Relaxed structures: ScInN2

In ScInN2, every In atom was replaced by Al, Ga or Y. Each began in the structure of ScInN2, and the atoms and the lattice relaxed within its symmetry.

ScInN2 (Pmm2), relaxed in r2SCAN:
{"group": "Pmm2", "cell": {"a": 3.246, "b": 4.598, "c": 9.662}, "sites": [["In", "1a", 0, 0, 0.3365], ["In", "1d", 0.5, 0.5, 0.1661], ["In", "1d", 0.5, 0.5, 0.8298], ["N", "1b", 0, 0.5, 0.3374], ["N", "1b", 0, 0.5, 0.6572], ["N", "1b", 0, 0.5, 0.9981], ["N", "1c", 0.5, 0, 0.1635], ["N", "1c", 0.5, 0, 0.5102], ["N", "1c", 0.5, 0, 0.8345], ["Sc", "1a", 0, 0, 0.6664], ["Sc", "1a", 0, 0, 0.9994], ["Sc", "1d", 0.5, 0.5, 0.501]]}

ScAlN2 (Pmm2), relaxed in PBEsol:
{"group": "Pmm2", "cell": {"a": 3.006, "b": 4.35, "c": 9.01}, "sites": [["Al", "1a", 0, 0, 0.33], ["Al", "1d", 0.5, 0.5, 0.1667], ["Al", "1d", 0.5, 0.5, 0.8358], ["N", "1b", 0, 0.5, 0.0012], ["N", "1b", 0, 0.5, 0.318], ["N", "1b", 0, 0.5, 0.6764], ["N", "1c", 0.5, 0, 0.18], ["N", "1c", 0.5, 0, 0.4878], ["N", "1c", 0.5, 0, 0.8364], ["Sc", "1a", 0, 0, 0.0074], ["Sc", "1a", 0, 0, 0.668], ["Sc", "1d", 0.5, 0.5, 0.4922]]}

ScGaN2 (Pmm2), unstable to distortion according to a learned potential, relaxed in PBEsol:
{"group": "Pmm2", "cell": {"a": 3.075, "b": 4.429, "c": 9.11}, "sites": [["Ga", "1a", 0, 0, 0.3331], ["Ga", "1d", 0.5, 0.5, 0.1667], ["Ga", "1d", 0.5, 0.5, 0.8321], ["N", "1b", 0, 0.5, 0.3215], ["N", "1b", 0, 0.5, 0.668], ["N", "1b", 0, 0.5, 0.999], ["N", "1c", 0.5, 0, 0.1783], ["N", "1c", 0.5, 0, 0.4961], ["N", "1c", 0.5, 0, 0.837], ["Sc", "1a", 0, 0, 0.0071], ["Sc", "1a", 0, 0, 0.669], ["Sc", "1d", 0.5, 0.5, 0.4923]]}

ScGaN2 (Pmm2), unstable to distortion according to a learned potential, relaxed in r2SCAN:
{"group": "Pmm2", "cell": {"a": 3.082, "b": 4.445, "c": 9.149}, "sites": [["Ga", "1a", 0, 0, 0.3321], ["Ga", "1d", 0.5, 0.5, 0.1671], ["Ga", "1d", 0.5, 0.5, 0.8327], ["N", "1b", 0, 0.5, 0.3211], ["N", "1b", 0, 0.5, 0.6696], ["N", "1b", 0, 0.5, 0.9996], ["N", "1c", 0.5, 0, 0.1784], ["N", "1c", 0.5, 0, 0.4945], ["N", "1c", 0.5, 0, 0.8367], ["Sc", "1a", 0, 0, 0.0069], ["Sc", "1a", 0, 0, 0.6691], ["Sc", "1d", 0.5, 0.5, 0.4921]]}

ScYN2 (Pmm2), relaxed in r2SCAN:
{"group": "Pmm2", "cell": {"a": 3.319, "b": 4.728, "c": 9.989}, "sites": [["N", "1b", 0, 0.5, 0.3442], ["N", "1b", 0, 0.5, 0.6573], ["N", "1b", 0, 0.5, 0.9981], ["N", "1c", 0.5, 0, 0.1573], ["N", "1c", 0.5, 0, 0.5111], ["N", "1c", 0.5, 0, 0.8315], ["Sc", "1a", 0, 0, 0.6652], ["Sc", "1a", 0, 0, 0.9964], ["Sc", "1d", 0.5, 0.5, 0.5053], ["Y", "1a", 0, 0, 0.3393], ["Y", "1d", 0.5, 0.5, 0.1652], ["Y", "1d", 0.5, 0.5, 0.8291]]}

ScGaN2 (Pmm2), held on the lattice of ScInN2, relaxed in PBEsol:
{"group": "Pmm2", "cell": {"a": 3.234, "b": 4.581, "c": 9.614}, "sites": [["Ga", "1a", 0, 0, 0.3331], ["Ga", "1d", 0.5, 0.5, 0.1804], ["Ga", "1d", 0.5, 0.5, 0.8423], ["N", "1b", 0, 0.5, 0.3179], ["N", "1b", 0, 0.5, 0.658], ["N", "1b", 0, 0.5, 0.9872], ["N", "1c", 0.5, 0, 0.176], ["N", "1c", 0.5, 0, 0.4953], ["N", "1c", 0.5, 0, 0.8349], ["Sc", "1a", 0, 0, 0.0037], ["Sc", "1a", 0, 0, 0.6696], ["Sc", "1d", 0.5, 0.5, 0.5015]]}

ScGaN2 (Pmm2), held on the lattice of ScInN2, relaxed in r2SCAN:
{"group": "Pmm2", "cell": {"a": 3.246, "b": 4.598, "c": 9.663}, "sites": [["Ga", "1a", 0, 0, 0.3337], ["Ga", "1d", 0.5, 0.5, 0.1844], ["Ga", "1d", 0.5, 0.5, 0.8458], ["N", "1b", 0, 0.5, 0.3162], ["N", "1b", 0, 0.5, 0.6567], ["N", "1b", 0, 0.5, 0.9841], ["N", "1c", 0.5, 0, 0.1752], ["N", "1c", 0.5, 0, 0.4919], ["N", "1c", 0.5, 0, 0.8338], ["Sc", "1a", 0, 0, 0.0042], ["Sc", "1a", 0, 0, 0.6709], ["Sc", "1d", 0.5, 0.5, 0.5032]]}
